Pb4Ge3Sn (R3m)

This crystal was derived from Si4Ge3Sn (R3m; itself made from Si by substitution) by replacing Si by Pb.

PBE: plane-wave DFT (VASP), gave the structure
PET-MAD-S 1.6: machine-learned potential, relaxed for itself

Computing times, on virtual CPUs of a shared server
Method | k-points | One run
PBE (VASP) | 10×10×10 | 3.3 min on 12 CPUs
SCAN (VASP) | 10×10×10 | 17 min on 2 CPUs
PET-MAD-S 1.6 | n/a | under 1 s on 1 CPU
One run is the wall time to compute the 8-atom cell from scratch, at fixed geometry with those k-points, plus any analysis of its bands, orbitals and charges, which differs between methods.

The density of states is a broadened average over interpolated bands, and can be 20% or more from the value at the Fermi level itself.

data_Pb4Ge3Sn
_symmetry_space_group_name_H-M 'R3m'
_symmetry_Int_Tables_number 160
_cell_length_a 4.618
_cell_length_b 4.618
_cell_length_c 45.65
_cell_angle_alpha 90
_cell_angle_beta 90
_cell_angle_gamma 120
loop_
_atom_site_label
_atom_site_fract_x
_atom_site_fract_y
_atom_site_fract_z
Pb1 0 0 0.8134
Pb2 0 0 0.3085
Pb3 0 0 0.3754
Pb4 0 0 0.5609
Ge1 0 0 0.8746
Ge2 0 0 0.1267
Ge3 0 0 0.6223
Sn1 0 0 0.0682

At 0 K, PET-MAD-S 1.6 finds no imaginary vibration in a supercell of 32 atoms. In PBE it is unstable against its elements.

Method | Formation energy (eV/atom) | Volume per atom (Å³) | Bulk modulus (GPa) | Density of states at E_F (states/eV per atom)
PBE | 0.227 | 35.13 | n/a | 0.20
PET-MAD-S 1.6 | 0.201 | 33.72 | 42 | n/a

It has no band gap in PBE, and the states at the Fermi level are mainly Pb p and Ge p.